Computed properties of Ta5CN4 (P-6m2)

This crystal was built from Nb5CN4 (P-6m2; itself made from NbN by substitution) by replacing Nb by Ta.

How was it computed?
VASP relaxed the cell in PBEsol, with PBE PAW potentials (C, N, Ta_pv), a 520 eV cutoff, Gaussian smearing of 0.1 eV. A copy was also relaxed with the machine-learned potential PET-OMAD-S.

Computing times, on virtual CPUs of a shared server
Method | k-points | One run
PBEsol (VASP) | 12×12×2 | 2.5 min on 2 CPUs
PET-OMAD-S | n/a | under 1 s on 1 CPU
One run is the wall time to compute the 10-atom cell from scratch, at fixed geometry with those k-points, plus any analysis of its bands, orbitals and charges, which differs between methods.

The formation energy's elemental references include diamond-cubic C. The density of states is a broadened average over interpolated bands, and can be 20% or more from the value at the Fermi level itself.

Where are the atoms?
The crystal is hexagonal (P-6m2). Its primitive cell in POSCAR format:
Ta5CN4
1.0
2.9457 0 0
-1.4729 2.5511 0
0 0 14.3338
C N Ta
1 4 5
Direct
0 0 0
0 0 0.2023
0 0 0.4003
0 0 0.5997
0 0 0.7977
0.3333 0.6667 0.0989
0.3333 0.6667 0.3
0.3333 0.6667 0.5
0.3333 0.6667 0.7
0.3333 0.6667 0.9011

What is known of its stability?
At 0 K, PET-OMAD-S finds no imaginary vibration in a supercell of 40 atoms.

What does the calculation predict?
Property | Method and value
Formation energy (eV/atom) | PBEsol gives −1.157, PET-OMAD-S gives −1.165
Volume per atom (Å³) | PBEsol gives 10.77, PET-OMAD-S gives 10.76
Bulk modulus (GPa) | PET-OMAD-S gives 306
Density of states at E_F (states/eV per atom) | PBEsol gives 0.28

It has no band gap in PBEsol, and the states at the Fermi level are mainly Ta d.